Relaxed structures: Si4Ge3Sn

In Si4Ge3Sn, one Sn atom in 6 was replaced by C, Sb or Pb. All runs used one cell of 48 atoms, in which the atoms and the lattice relaxed.

Si4Ge3Sn (C2), relaxed in r2SCAN (our DFT code):
{"group": "C2", "cell": {"a": 8.029, "b": 11.347, "c": 3.998, "beta": 90.02}, "sites": [["Ge", "2b", 0, 0.365, 0.5], ["Ge", "4c", 0.2478, 0.7485, 0.4999], ["Si", "2a", 0, 0.0008, 0], ["Si", "2b", 0, 0.8779, 0.5], ["Si", "4c", 0.2376, 0.1281, 0], ["Sn", "2a", 0, 0.5031, 0]]}

Si4Ge3Sn (C2), relaxed in PBEsol (our DFT code):
{"group": "C2", "cell": {"a": 8.032, "b": 11.346, "c": 3.976, "beta": 90.02}, "sites": [["Ge", "2b", 0, 0.3639, 0.5], ["Ge", "4c", 0.2469, 0.7487, 0.4999], ["Si", "2a", 0, 0.0011, 0], ["Si", "2b", 0, 0.8783, 0.5], ["Si", "4c", 0.237, 0.1277, 0.0001], ["Sn", "2a", 0, 0.504, 0]]}

Si4Ge3Sn (C2), relaxed in LDA (VASP):
{"group": "C2", "cell": {"a": 8.009, "b": 11.312, "c": 3.964, "beta": 90.02}, "sites": [["Ge", "2b", 0, 0.3639, 0.5], ["Ge", "4c", 0.2469, 0.7487, 0.4999], ["Si", "2a", 0, 0.0011, 0], ["Si", "2b", 0, 0.8784, 0.5], ["Si", "4c", 0.2367, 0.1276, 0.0001], ["Sn", "2a", 0, 0.5038, 0]]}

Si4Ge3Sn (C2), relaxed in r2SCAN+SOC (our DFT code):
{"group": "C2", "cell": {"a": 8.028, "b": 11.345, "c": 3.998, "beta": 90.02}, "sites": [["Ge", "2b", 0, 0.3651, 0.5], ["Ge", "4c", 0.2478, 0.7485, 0.4999], ["Si", "2a", 0, 0.0008, 0], ["Si", "2b", 0, 0.8779, 0.5], ["Si", "4c", 0.2376, 0.1281, 0], ["Sn", "2a", 0, 0.5031, 0]]}

Si4Ge3Sn (started in C2), relaxed in HSE06 (our DFT code):
{"group": "Amm2", "cell": {"a": 4.001, "b": 8.031, "c": 11.346}, "sites": [["Ge", "2b", 0.5, 0, 0.3652], ["Ge", "4e", 0.5, 0.2474, 0.7485], ["Si", "2a", 0, 0, 0.0007], ["Si", "2b", 0.5, 0, 0.8781], ["Si", "4d", 0, 0.2377, 0.1279], ["Sn", "2a", 0, 0, 0.5032]]}

Si4Ge3Sn (started in C2), relaxed in PBE0+SOC (our DFT code):
{"group": "Amm2", "cell": {"a": 3.997, "b": 8.023, "c": 11.335}, "sites": [["Ge", "2b", 0.5, 0, 0.6348], ["Ge", "4e", 0.5, 0.2475, 0.2514], ["Si", "2a", 0, 0, 0.9993], ["Si", "2b", 0.5, 0, 0.122], ["Si", "4d", 0, 0.2377, 0.8721], ["Sn", "2a", 0, 0, 0.4968]]}

C substituting for Sn in Si4Ge3Sn (C2), 1 in 6, relaxed in r2SCAN (our DFT code):
{"group": "C2", "cell": {"a": 17.667, "b": 11.193, "c": 11.19, "beta": 108.38}, "sites": [["C", "2a", 0, 0.4935, 0], ["Ge", "4c", 0.0002, 0.7422, 0.2437], ["Ge", "4c", 0.0033, 0.2612, 0.7615], ["Ge", "4c", 0.0697, 0.6049, 0.9315], ["Ge", "4c", 0.0827, 0.1398, 0.4089], ["Ge", "4c", 0.1597, 0.261, 0.0754], ["Ge", "4c", 0.1613, 0.7409, 0.0827], ["Ge", "4c", 0.1662, 0.7528, 0.5824], ["Ge", "4c", 0.1674, 0.2514, 0.5827], ["Ge", "4c", 0.2482, 0.1427, 0.2433], ["Si", "2a", 0, 0.9995, 0], ["Si", "2b", 0, 0.5006, 0.5], ["Si", "4c", 0.0692, 0.3966, 0.1386], ["Si", "4c", 0.0797, 0.8706, 0.1599], ["Si", "4c", 0.0814, 0.374, 0.6589], ["Si", "4c", 0.0836, 0.6229, 0.4163], ["Si", "4c", 0.0838, 0.1218, 0.9162], ["Si", "4c", 0.0869, 0.8682, 0.6781], ["Si", "4c", 0.1595, 0.501, 0.3197], ["Si", "4c", 0.1668, 0.998, 0.8332], ["Si", "4c", 0.2413, 0.3734, 0.4822], ["Si", "4c", 0.2414, 0.8648, 0.9907], ["Si", "4c", 0.2496, 0.6216, 0.2508], ["Sn", "2b", 0, 0.9988, 0.5], ["Sn", "4c", 0.1683, 0.4971, 0.8399], ["Sn", "4c", 0.1707, 0.997, 0.3354]]}

C substituting for Sn in Si4Ge3Sn (C2), 1 in 6, relaxed in PBEsol (our DFT code):
{"group": "C2", "cell": {"a": 17.629, "b": 11.171, "c": 11.169, "beta": 108.36}, "sites": [["C", "2a", 0, 0.4935, 0], ["Ge", "4c", 0.0001, 0.7418, 0.7565], ["Ge", "4c", 0.0036, 0.2618, 0.7622], ["Ge", "4c", 0.0695, 0.6039, 0.9317], ["Ge", "4c", 0.0827, 0.1399, 0.4081], ["Ge", "4c", 0.159, 0.2618, 0.0747], ["Ge", "4c", 0.161, 0.7403, 0.0825], ["Ge", "4c", 0.1659, 0.7532, 0.5817], ["Ge", "4c", 0.1676, 0.2512, 0.5828], ["Ge", "4c", 0.2481, 0.1438, 0.243], ["Si", "2a", 0, 0.9995, 0], ["Si", "2b", 0, 0.5007, 0.5], ["Si", "4c", 0.0688, 0.3971, 0.1379], ["Si", "4c", 0.0796, 0.8706, 0.16], ["Si", "4c", 0.0816, 0.3742, 0.6588], ["Si", "4c", 0.0836, 0.6227, 0.4162], ["Si", "4c", 0.0839, 0.1214, 0.9162], ["Si", "4c", 0.0869, 0.8682, 0.6782], ["Si", "4c", 0.1591, 0.5008, 0.3189], ["Si", "4c", 0.167, 0.998, 0.8331], ["Si", "4c", 0.2408, 0.3735, 0.4815], ["Si", "4c", 0.241, 0.8642, 0.9904], ["Si", "4c", 0.2495, 0.6214, 0.2508], ["Sn", "2b", 0, 0.9988, 0.5], ["Sn", "4c", 0.1689, 0.4971, 0.8403], ["Sn", "4c", 0.1713, 0.9967, 0.3354]]}

C substituting for Sn in Si4Ge3Sn (C2), 1 in 6, relaxed in r2SCAN+SOC (our DFT code):
{"group": "C2", "cell": {"a": 17.666, "b": 11.192, "c": 11.189, "beta": 108.38}, "sites": [["C", "2a", 0, 0.4935, 0], ["Ge", "4c", 0.0002, 0.7422, 0.2437], ["Ge", "4c", 0.0033, 0.2612, 0.7615], ["Ge", "4c", 0.0697, 0.6049, 0.9315], ["Ge", "4c", 0.0827, 0.1398, 0.4089], ["Ge", "4c", 0.1597, 0.261, 0.0754], ["Ge", "4c", 0.1613, 0.741, 0.0827], ["Ge", "4c", 0.1662, 0.7528, 0.5824], ["Ge", "4c", 0.1674, 0.2514, 0.5827], ["Ge", "4c", 0.2482, 0.1426, 0.2434], ["Si", "2a", 0, 0.9995, 0], ["Si", "2b", 0, 0.5006, 0.5], ["Si", "4c", 0.0693, 0.3966, 0.1386], ["Si", "4c", 0.0797, 0.8706, 0.16], ["Si", "4c", 0.0814, 0.374, 0.6589], ["Si", "4c", 0.0836, 0.6229, 0.4163], ["Si", "4c", 0.0838, 0.1218, 0.9162], ["Si", "4c", 0.0869, 0.8682, 0.678], ["Si", "4c", 0.1595, 0.501, 0.3197], ["Si", "4c", 0.1668, 0.998, 0.8332], ["Si", "4c", 0.2413, 0.3734, 0.4822], ["Si", "4c", 0.2414, 0.8648, 0.9907], ["Si", "4c", 0.2496, 0.6216, 0.2508], ["Sn", "2b", 0, 0.9987, 0.5], ["Sn", "4c", 0.1683, 0.4971, 0.8399], ["Sn", "4c", 0.1707, 0.9971, 0.3354]]}

C substituting for Sn in Si4Ge3Sn (C2), 1 in 6, relaxed in HSE06 (our DFT code):
{"group": "C2", "cell": {"a": 17.675, "b": 11.192, "c": 11.19, "beta": 108.39}, "sites": [["C", "2a", 0, 0.4939, 0], ["Ge", "4c", 0.0002, 0.7421, 0.2436], ["Ge", "4c", 0.0033, 0.2615, 0.7617], ["Ge", "4c", 0.0695, 0.6045, 0.9316], ["Ge", "4c", 0.0826, 0.1397, 0.4089], ["Ge", "4c", 0.1595, 0.2611, 0.0752], ["Ge", "4c", 0.1613, 0.7408, 0.0827], ["Ge", "4c", 0.1661, 0.7527, 0.5822], ["Ge", "4c", 0.1675, 0.2514, 0.5829], ["Ge", "4c", 0.2481, 0.1425, 0.2433], ["Si", "2a", 0, 0.9996, 0], ["Si", "2b", 0, 0.5007, 0.5], ["Si", "4c", 0.0691, 0.3969, 0.1382], ["Si", "4c", 0.0797, 0.8708, 0.16], ["Si", "4c", 0.0814, 0.3743, 0.659], ["Si", "4c", 0.0836, 0.6227, 0.4162], ["Si", "4c", 0.0838, 0.1217, 0.9161], ["Si", "4c", 0.0868, 0.8682, 0.678], ["Si", "4c", 0.1595, 0.501, 0.3195], ["Si", "4c", 0.1667, 0.998, 0.8331], ["Si", "4c", 0.2412, 0.3735, 0.4821], ["Si", "4c", 0.2414, 0.8649, 0.9906], ["Si", "4c", 0.2496, 0.6214, 0.2507], ["Sn", "2b", 0, 0.9986, 0.5], ["Sn", "4c", 0.1683, 0.4971, 0.8402], ["Sn", "4c", 0.1708, 0.997, 0.3357]]}

C substituting for Sn in Si4Ge3Sn (C2), 1 in 6, relaxed in PBE0+SOC (our DFT code):
{"group": "C2", "cell": {"a": 17.66, "b": 11.182, "c": 11.181, "beta": 108.4}, "sites": [["C", "2a", 0, 0.494, 0], ["Ge", "4c", 0.0002, 0.7421, 0.2436], ["Ge", "4c", 0.0033, 0.2614, 0.7616], ["Ge", "4c", 0.0696, 0.6046, 0.9316], ["Ge", "4c", 0.0826, 0.1396, 0.4089], ["Ge", "4c", 0.1596, 0.261, 0.0753], ["Ge", "4c", 0.1613, 0.7409, 0.0827], ["Ge", "4c", 0.1662, 0.7526, 0.5822], ["Ge", "4c", 0.1675, 0.2514, 0.583], ["Ge", "4c", 0.2481, 0.1423, 0.2433], ["Si", "2a", 0, 0.9996, 0], ["Si", "2b", 0, 0.5007, 0.5], ["Si", "4c", 0.0691, 0.3969, 0.1384], ["Si", "4c", 0.0798, 0.8708, 0.16], ["Si", "4c", 0.0814, 0.3743, 0.659], ["Si", "4c", 0.0836, 0.6227, 0.4162], ["Si", "4c", 0.0838, 0.1218, 0.9162], ["Si", "4c", 0.0868, 0.8682, 0.678], ["Si", "4c", 0.1595, 0.501, 0.3196], ["Si", "4c", 0.1667, 0.998, 0.8331], ["Si", "4c", 0.2413, 0.3734, 0.4822], ["Si", "4c", 0.2414, 0.8649, 0.9907], ["Si", "4c", 0.2496, 0.6214, 0.2507], ["Sn", "2b", 0, 0.9986, 0.5], ["Sn", "4c", 0.1683, 0.4971, 0.8402], ["Sn", "4c", 0.1708, 0.997, 0.3357]]}

C substituting for Sn in Si4Ge3Sn (C2), 1 in 6, relaxed in LDA (CP2K):
{"group": "C2", "cell": {"a": 17.436, "b": 11.048, "c": 11.044, "beta": 108.41}, "sites": [["C", "2a", 0, 0.494, 0], ["Ge", "4c", 0, 0.742, 0.2435], ["Ge", "4c", 0.0031, 0.261, 0.7612], ["Ge", "4c", 0.0698, 0.6047, 0.9315], ["Ge", "4c", 0.0829, 0.1393, 0.409], ["Ge", "4c", 0.1597, 0.2609, 0.0758], ["Ge", "4c", 0.1611, 0.7407, 0.0825], ["Ge", "4c", 0.1663, 0.7528, 0.5825], ["Ge", "4c", 0.1673, 0.2513, 0.5825], ["Ge", "4c", 0.2483, 0.1423, 0.2435], ["Si", "2a", 0, 0.9995, 0], ["Si", "2b", 0, 0.5006, 0.5], ["Si", "4c", 0.0691, 0.3965, 0.1386], ["Si", "4c", 0.08, 0.8707, 0.1606], ["Si", "4c", 0.0817, 0.3741, 0.6595], ["Si", "4c", 0.0837, 0.623, 0.4164], ["Si", "4c", 0.0838, 0.1219, 0.9162], ["Si", "4c", 0.0867, 0.8684, 0.6775], ["Si", "4c", 0.1594, 0.5008, 0.3196], ["Si", "4c", 0.1669, 0.9981, 0.8332], ["Si", "4c", 0.2415, 0.3735, 0.4828], ["Si", "4c", 0.2417, 0.8647, 0.9911], ["Si", "4c", 0.2496, 0.6218, 0.2509], ["Sn", "2b", 0, 0.9992, 0.5], ["Sn", "4c", 0.1683, 0.4975, 0.8401], ["Sn", "4c", 0.1708, 0.9976, 0.3353]]}

Sb substituting for Sn in Si4Ge3Sn (C2), 1 in 6, relaxed in r2SCAN (our DFT code):
{"group": "C2", "cell": {"a": 17.817, "b": 11.361, "c": 11.357, "beta": 108.07}, "sites": [["Ge", "4c", 0.0017, 0.2513, 0.7514], ["Ge", "4c", 0.0019, 0.7519, 0.2525], ["Ge", "4c", 0.0836, 0.1351, 0.4161], ["Ge", "4c", 0.0851, 0.6364, 0.9147], ["Ge", "4c", 0.1658, 0.2515, 0.0803], ["Ge", "4c", 0.1659, 0.7521, 0.5823], ["Ge", "4c", 0.1674, 0.2513, 0.5842], ["Ge", "4c", 0.1676, 0.7512, 0.087], ["Ge", "4c", 0.2499, 0.1362, 0.2497], ["Sb", "2a", 0, 0.4971, 0], ["Si", "2a", 0, 0.9989, 0], ["Si", "2b", 0, 0.4993, 0.5], ["Si", "4c", 0.0791, 0.3722, 0.6572], ["Si", "4c", 0.0791, 0.8728, 0.1584], ["Si", "4c", 0.0832, 0.1219, 0.9161], ["Si", "4c", 0.0835, 0.6226, 0.4172], ["Si", "4c", 0.0876, 0.8723, 0.6755], ["Si", "4c", 0.0883, 0.3708, 0.177], ["Si", "4c", 0.1664, 0.9991, 0.8327], ["Si", "4c", 0.1666, 0.5005, 0.3331], ["Si", "4c", 0.2445, 0.8714, 0.9901], ["Si", "4c", 0.2451, 0.3719, 0.4901], ["Si", "4c", 0.2494, 0.122, 0.7493], ["Sn", "2b", 0, 0.9964, 0.5], ["Sn", "4c", 0.1675, 0.9959, 0.334], ["Sn", "4c", 0.1679, 0.4937, 0.8332]]}

Sb substituting for Sn in Si4Ge3Sn (C2), 1 in 6, relaxed in PBEsol (our DFT code):
{"group": "C2", "cell": {"a": 17.836, "b": 11.331, "c": 11.327, "beta": 108.08}, "sites": [["Ge", "4c", 0.0017, 0.2515, 0.7517], ["Ge", "4c", 0.0019, 0.7521, 0.2527], ["Ge", "4c", 0.0836, 0.1347, 0.4159], ["Ge", "4c", 0.0853, 0.6361, 0.9146], ["Ge", "4c", 0.1657, 0.2517, 0.0799], ["Ge", "4c", 0.1658, 0.7522, 0.582], ["Ge", "4c", 0.1673, 0.2514, 0.5842], ["Ge", "4c", 0.1676, 0.7513, 0.0872], ["Ge", "4c", 0.2499, 0.1361, 0.2496], ["Sb", "2a", 0, 0.4969, 0], ["Si", "2a", 0, 0.9996, 0], ["Si", "2b", 0, 0.5, 0.5], ["Si", "4c", 0.0789, 0.3721, 0.6568], ["Si", "4c", 0.0789, 0.8728, 0.1581], ["Si", "4c", 0.0833, 0.1219, 0.9162], ["Si", "4c", 0.0836, 0.6227, 0.4173], ["Si", "4c", 0.0878, 0.8722, 0.6758], ["Si", "4c", 0.0885, 0.3708, 0.1771], ["Si", "4c", 0.1664, 0.9996, 0.8327], ["Si", "4c", 0.1666, 0.5012, 0.3331], ["Si", "4c", 0.2442, 0.8713, 0.9897], ["Si", "4c", 0.2448, 0.3718, 0.4896], ["Si", "4c", 0.2494, 0.1221, 0.7492], ["Sn", "2b", 0, 0.996, 0.5], ["Sn", "4c", 0.1676, 0.9953, 0.334], ["Sn", "4c", 0.168, 0.4929, 0.8332]]}

Sb substituting for Sn in Si4Ge3Sn (C2), 1 in 6, relaxed in r2SCAN+SOC (our DFT code):
{"group": "C2", "cell": {"a": 17.812, "b": 11.363, "c": 11.354, "beta": 108.08}, "sites": [["Ge", "4c", 0.0017, 0.2513, 0.7513], ["Ge", "4c", 0.0019, 0.752, 0.2525], ["Ge", "4c", 0.0836, 0.135, 0.4161], ["Ge", "4c", 0.0851, 0.6364, 0.9148], ["Ge", "4c", 0.1658, 0.2516, 0.0803], ["Ge", "4c", 0.1659, 0.7521, 0.5823], ["Ge", "4c", 0.1674, 0.2513, 0.5843], ["Ge", "4c", 0.1677, 0.7513, 0.0871], ["Ge", "4c", 0.2499, 0.1362, 0.2497], ["Sb", "2a", 0, 0.4971, 0], ["Si", "2a", 0, 0.9989, 0], ["Si", "2b", 0, 0.4993, 0.5], ["Si", "4c", 0.0791, 0.3722, 0.6574], ["Si", "4c", 0.0792, 0.8728, 0.1586], ["Si", "4c", 0.0832, 0.1219, 0.9161], ["Si", "4c", 0.0835, 0.6226, 0.4171], ["Si", "4c", 0.0876, 0.8722, 0.6755], ["Si", "4c", 0.0883, 0.3708, 0.1771], ["Si", "4c", 0.1664, 0.9991, 0.8327], ["Si", "4c", 0.1666, 0.5005, 0.3331], ["Si", "4c", 0.2446, 0.8714, 0.9902], ["Si", "4c", 0.2451, 0.3718, 0.4901], ["Si", "4c", 0.2494, 0.122, 0.7493], ["Sn", "2b", 0, 0.9964, 0.5], ["Sn", "4c", 0.1675, 0.9959, 0.334], ["Sn", "4c", 0.1679, 0.4938, 0.8332]]}

Sb substituting for Sn in Si4Ge3Sn (C2), 1 in 6, relaxed in HSE06 (our DFT code):
{"group": "C2", "cell": {"a": 17.874, "b": 11.358, "c": 11.314, "beta": 108.13}, "sites": [["Ge", "4c", 0.002, 0.2516, 0.7524], ["Ge", "4c", 0.0022, 0.7521, 0.2532], ["Ge", "4c", 0.0835, 0.1355, 0.4158], ["Ge", "4c", 0.0851, 0.6365, 0.9147], ["Ge", "4c", 0.1656, 0.2515, 0.0796], ["Ge", "4c", 0.1657, 0.752, 0.5815], ["Ge", "4c", 0.1675, 0.2516, 0.5847], ["Ge", "4c", 0.1677, 0.7514, 0.0875], ["Ge", "4c", 0.2499, 0.1362, 0.2497], ["Sb", "2a", 0, 0.4978, 0], ["Si", "2a", 0, 0.9989, 0], ["Si", "2b", 0, 0.4993, 0.5], ["Si", "4c", 0.0791, 0.3724, 0.6573], ["Si", "4c", 0.0791, 0.8729, 0.1584], ["Si", "4c", 0.0832, 0.1208, 0.9164], ["Si", "4c", 0.0835, 0.6215, 0.4173], ["Si", "4c", 0.0876, 0.8721, 0.6752], ["Si", "4c", 0.0882, 0.371, 0.1764], ["Si", "4c", 0.1664, 0.9987, 0.8329], ["Si", "4c", 0.1666, 0.5003, 0.3332], ["Si", "4c", 0.2447, 0.8715, 0.9905], ["Si", "4c", 0.2452, 0.372, 0.4904], ["Si", "4c", 0.2494, 0.1212, 0.7494], ["Sn", "2b", 0, 0.9971, 0.5], ["Sn", "4c", 0.1674, 0.9965, 0.3339], ["Sn", "4c", 0.1678, 0.4943, 0.8331]]}

Sb substituting for Sn in Si4Ge3Sn (C2), 1 in 6, relaxed in LDA (CP2K):
{"group": "C2", "cell": {"a": 17.594, "b": 11.208, "c": 11.202, "beta": 108.06}, "sites": [["Ge", "4c", 0.0017, 0.2509, 0.7512], ["Ge", "4c", 0.002, 0.7519, 0.2527], ["Ge", "4c", 0.0836, 0.1345, 0.4161], ["Ge", "4c", 0.0854, 0.6367, 0.9144], ["Ge", "4c", 0.1659, 0.7517, 0.5824], ["Ge", "4c", 0.166, 0.251, 0.0805], ["Ge", "4c", 0.1672, 0.2512, 0.584], ["Ge", "4c", 0.1676, 0.7513, 0.087], ["Ge", "4c", 0.25, 0.1355, 0.2498], ["Sb", "2a", 0, 0.4973, 0], ["Si", "2a", 0, 0.999, 0], ["Si", "2b", 0, 0.4994, 0.5], ["Si", "4c", 0.0793, 0.3724, 0.6578], ["Si", "4c", 0.0795, 0.8731, 0.159], ["Si", "4c", 0.0832, 0.1218, 0.9163], ["Si", "4c", 0.0835, 0.6225, 0.4173], ["Si", "4c", 0.0873, 0.8724, 0.6749], ["Si", "4c", 0.0885, 0.3703, 0.1774], ["Si", "4c", 0.1664, 0.999, 0.8329], ["Si", "4c", 0.1668, 0.5005, 0.3335], ["Si", "4c", 0.245, 0.8718, 0.9909], ["Si", "4c", 0.2456, 0.372, 0.491], ["Si", "4c", 0.2494, 0.1222, 0.7493], ["Sn", "2b", 0, 0.9969, 0.5], ["Sn", "4c", 0.1674, 0.9966, 0.3338], ["Sn", "4c", 0.1677, 0.4944, 0.8331]]}

Pb substituting for Sn in Si4Ge3Sn (C2), 1 in 6, relaxed in r2SCAN (our DFT code):
{"group": "C2", "cell": {"a": 17.876, "b": 11.38, "c": 11.339, "beta": 107.99}, "sites": [["Ge", "4c", 0.0006, 0.2506, 0.7508], ["Ge", "4c", 0.001, 0.7521, 0.2522], ["Ge", "4c", 0.0834, 0.1354, 0.4174], ["Ge", "4c", 0.0846, 0.6387, 0.9154], ["Ge", "4c", 0.1658, 0.7512, 0.5817], ["Ge", "4c", 0.1664, 0.2505, 0.0822], ["Ge", "4c", 0.1675, 0.2514, 0.5852], ["Ge", "4c", 0.168, 0.7523, 0.0853], ["Ge", "4c", 0.2497, 0.635, 0.7495], ["Pb", "2a", 0, 0.4955, 0], ["Si", "2a", 0, 0.9989, 0], ["Si", "2b", 0, 0.4988, 0.5], ["Si", "4c", 0.0788, 0.3721, 0.6581], ["Si", "4c", 0.0791, 0.8725, 0.1581], ["Si", "4c", 0.0833, 0.1219, 0.9167], ["Si", "4c", 0.0833, 0.6218, 0.4167], ["Si", "4c", 0.0876, 0.8725, 0.6749], ["Si", "4c", 0.0893, 0.3698, 0.1785], ["Si", "4c", 0.1666, 0.999, 0.8333], ["Si", "4c", 0.1672, 0.4987, 0.3343], ["Si", "4c", 0.2462, 0.3721, 0.4922], ["Si", "4c", 0.2462, 0.8728, 0.9915], ["Si", "4c", 0.2499, 0.1219, 0.7501], ["Sn", "2b", 0, 0.9963, 0.5], ["Sn", "4c", 0.1663, 0.4964, 0.833], ["Sn", "4c", 0.1664, 0.9965, 0.3332]]}

Pb substituting for Sn in Si4Ge3Sn (C2), 1 in 6, relaxed in PBEsol (our DFT code):
{"group": "C2", "cell": {"a": 17.836, "b": 11.359, "c": 11.318, "beta": 107.92}, "sites": [["Ge", "4c", 0.0008, 0.2505, 0.7512], ["Ge", "4c", 0.0012, 0.7521, 0.2527], ["Ge", "4c", 0.0834, 0.1358, 0.4175], ["Ge", "4c", 0.0847, 0.6391, 0.9154], ["Ge", "4c", 0.1656, 0.7512, 0.5813], ["Ge", "4c", 0.1662, 0.2505, 0.0819], ["Ge", "4c", 0.1677, 0.2514, 0.5856], ["Ge", "4c", 0.1683, 0.7524, 0.0858], ["Ge", "4c", 0.2497, 0.6353, 0.7495], ["Pb", "2a", 0, 0.4952, 0], ["Si", "2a", 0, 0.9989, 0], ["Si", "2b", 0, 0.4988, 0.5], ["Si", "4c", 0.0788, 0.3721, 0.658], ["Si", "4c", 0.079, 0.8726, 0.1579], ["Si", "4c", 0.0833, 0.1218, 0.9167], ["Si", "4c", 0.0833, 0.6216, 0.4167], ["Si", "4c", 0.0876, 0.8726, 0.675], ["Si", "4c", 0.0894, 0.3698, 0.1787], ["Si", "4c", 0.1666, 0.999, 0.8333], ["Si", "4c", 0.1673, 0.4988, 0.3344], ["Si", "4c", 0.2461, 0.8729, 0.9914], ["Si", "4c", 0.2461, 0.3722, 0.4921], ["Si", "4c", 0.2499, 0.1217, 0.75], ["Sn", "2b", 0, 0.9959, 0.5], ["Sn", "4c", 0.1663, 0.496, 0.833], ["Sn", "4c", 0.1663, 0.9962, 0.3333]]}

Pb substituting for Sn in Si4Ge3Sn (C2), 1 in 6, relaxed in LDA (VASP):
{"group": "C2", "cell": {"a": 17.781, "b": 11.326, "c": 11.285, "beta": 107.9}, "sites": [["Ge", "4c", 0.0008, 0.2504, 0.7512], ["Ge", "4c", 0.0013, 0.7522, 0.2528], ["Ge", "4c", 0.0834, 0.1357, 0.4175], ["Ge", "4c", 0.0848, 0.6394, 0.9152], ["Ge", "4c", 0.1656, 0.7511, 0.5813], ["Ge", "4c", 0.1663, 0.2504, 0.0819], ["Ge", "4c", 0.1678, 0.2514, 0.5856], ["Ge", "4c", 0.1684, 0.7524, 0.0859], ["Ge", "4c", 0.2497, 0.6351, 0.7495], ["Pb", "2a", 0, 0.4957, 0], ["Si", "2a", 0, 0.9989, 0], ["Si", "2b", 0, 0.4988, 0.5], ["Si", "4c", 0.0786, 0.3722, 0.6578], ["Si", "4c", 0.0789, 0.8726, 0.1577], ["Si", "4c", 0.0833, 0.1216, 0.9167], ["Si", "4c", 0.0833, 0.6214, 0.4167], ["Si", "4c", 0.0877, 0.8726, 0.6752], ["Si", "4c", 0.0897, 0.3696, 0.1794], ["Si", "4c", 0.1666, 0.999, "5/6"], ["Si", "4c", 0.1673, 0.4988, 0.3346], ["Si", "4c", 0.2461, 0.873, 0.9912], ["Si", "4c", 0.2461, 0.3722, 0.492], ["Si", "4c", 0.2499, 0.1216, 0.75], ["Sn", "2b", 0, 0.9961, 0.5], ["Sn", "4c", 0.1662, 0.4961, 0.833], ["Sn", "4c", 0.1663, 0.9964, 0.3332]]}

Pb substituting for Sn in Si4Ge3Sn (C2), 1 in 6, relaxed in r2SCAN+SOC (our DFT code):
{"group": "C2", "cell": {"a": 17.871, "b": 11.376, "c": 11.336, "beta": 107.97}, "sites": [["Ge", "4c", 0.0007, 0.2507, 0.751], ["Ge", "4c", 0.001, 0.752, 0.2522], ["Ge", "4c", 0.0834, 0.1355, 0.4173], ["Ge", "4c", 0.0845, 0.6385, 0.9155], ["Ge", "4c", 0.1658, 0.7512, 0.5817], ["Ge", "4c", 0.1663, 0.2506, 0.0821], ["Ge", "4c", 0.1675, 0.2514, 0.5852], ["Ge", "4c", 0.168, 0.7522, 0.0854], ["Ge", "4c", 0.2498, 0.6352, 0.7496], ["Pb", "2a", 0, 0.4954, 0], ["Si", "2a", 0, 0.9989, 0], ["Si", "2b", 0, 0.4988, 0.5], ["Si", "4c", 0.0789, 0.3721, 0.6581], ["Si", "4c", 0.0791, 0.8725, 0.1581], ["Si", "4c", 0.0833, 0.1219, 0.9167], ["Si", "4c", 0.0833, 0.6218, 0.4167], ["Si", "4c", 0.0876, 0.8725, 0.6749], ["Si", "4c", 0.0891, 0.37, 0.1782], ["Si", "4c", 0.1666, 0.9989, 0.8333], ["Si", "4c", 0.1672, 0.4987, 0.3342], ["Si", "4c", 0.2461, 0.8728, 0.9915], ["Si", "4c", 0.2461, 0.3721, 0.4921], ["Si", "4c", 0.2499, 0.1219, 0.75], ["Sn", "2b", 0, 0.9963, 0.5], ["Sn", "4c", 0.1664, 0.4963, 0.833], ["Sn", "4c", 0.1664, 0.9965, 0.3333]]}

Pb substituting for Sn in Si4Ge3Sn (C2), 1 in 6, relaxed in HSE06 (our DFT code):
{"group": "C2", "cell": {"a": 17.922, "b": 11.359, "c": 11.348, "beta": 108.23}, "sites": [["Ge", "4c", 0.0006, 0.2508, 0.751], ["Ge", "4c", 0.001, 0.7522, 0.2522], ["Ge", "4c", 0.0833, 0.1346, 0.4173], ["Ge", "4c", 0.0846, 0.6374, 0.9154], ["Ge", "4c", 0.1658, 0.7513, 0.5816], ["Ge", "4c", 0.1663, 0.2508, 0.0821], ["Ge", "4c", 0.1675, 0.2515, 0.5852], ["Ge", "4c", 0.168, 0.7523, 0.0853], ["Ge", "4c", 0.2499, 0.6342, 0.7495], ["Pb", "2a", 0, 0.4962, 0], ["Si", "2a", 0, 0.9993, 0], ["Si", "2b", 0, 0.4992, 0.5], ["Si", "4c", 0.079, 0.372, 0.6584], ["Si", "4c", 0.0792, 0.8723, 0.1583], ["Si", "4c", 0.0833, 0.122, 0.9167], ["Si", "4c", 0.0833, 0.6219, 0.4167], ["Si", "4c", 0.0875, 0.8724, 0.6747], ["Si", "4c", 0.089, 0.3699, 0.1779], ["Si", "4c", 0.1666, 0.9994, 0.8333], ["Si", "4c", 0.1671, 0.4992, 0.3342], ["Si", "4c", 0.2462, 0.372, 0.4924], ["Si", "4c", 0.2463, 0.8727, 0.9918], ["Si", "4c", 0.25, 0.122, 0.7501], ["Sn", "2b", 0, 0.9967, 0.5], ["Sn", "4c", 0.1663, 0.9969, 0.3333], ["Sn", "4c", 0.1665, 0.4968, 0.8329]]}
